Li2SiGe3As6 (P1)

This crystal was derived from CuGe2As3 (Imm2) by replacing Cu by Li, then replacing 25% of the Ge by Si in an ordered pattern.

Structure relaxed by r2SCAN in a DFT program. Relaxed separately: PBEsol and the machine-learned potential PET-MAD-S 1.6.

Computing times, on virtual CPUs of a shared AMD EPYC server
Method | k-points | One run
r2SCAN | 5×5×5 | 4 min on 2 CPUs
PBEsol | 5×5×5 | 3.3 min on 1 CPU
HSE06 | 5×5×5 | 2.4 min on 8 CPUs
PET-MAD-S 1.6 | n/a | under 1 s on 1 CPU
One run is the wall time to compute the 12-atom cell from scratch, at fixed geometry with those k-points, plus any analysis of its bands, orbitals and charges, which differs between methods.

The density of states is a broadened average over interpolated bands, and can be 20% or more from the value at the Fermi level itself.

The crystal is triclinic (P1). Its primitive cell in extended XYZ format, in Å:
12
Lattice="1.9577 -5.9597 2.901 -1.9566 -5.9653 -2.9133 3.9148 -0.0064 -5.8146" pbc="T T T"
Li 5.842 -5.962 -2.916
Li 1.991 -5.956 -2.928
Si 1.959 -9.942 -3.048
Ge -0.002 -4.027 -0.171
Ge 0.001 -7.959 -0.158
Ge 1.957 -1.949 -3.044
As 0 -6.001 -1.5
As 3.919 -5.882 -1.412
As -0.006 -2.004 -1.543
As 1.963 -8.008 -4.438
As 0.04 -9.946 -1.594
As 1.917 -3.945 -4.487

At 0 K, PBEsol finds no imaginary vibration at the zone centre.

Formation energy (eV/atom): r2SCAN gives −0.220, PBEsol gives −0.129, PET-MAD-S 1.6 gives −0.220
Volume per atom (Å³): r2SCAN gives 22.62, PBEsol gives 22.44, PET-MAD-S 1.6 gives 22.71
Bulk modulus (GPa): r2SCAN gives 51, PBEsol gives 48, PET-MAD-S 1.6 gives 49
Density of states within 0.4 eV of E_F (states/eV per atom): r2SCAN gives 0.06, PBEsol gives 0.12
Shear modulus (GPa): r2SCAN gives 28, PBEsol gives 22, PET-MAD-S 1.6 gives 25
Debye temperature from elasticity (K): r2SCAN gives 295, PBEsol gives 267, PET-MAD-S 1.6 gives 284

It has no band gap in r2SCAN, and the states at the Fermi level are mainly As p.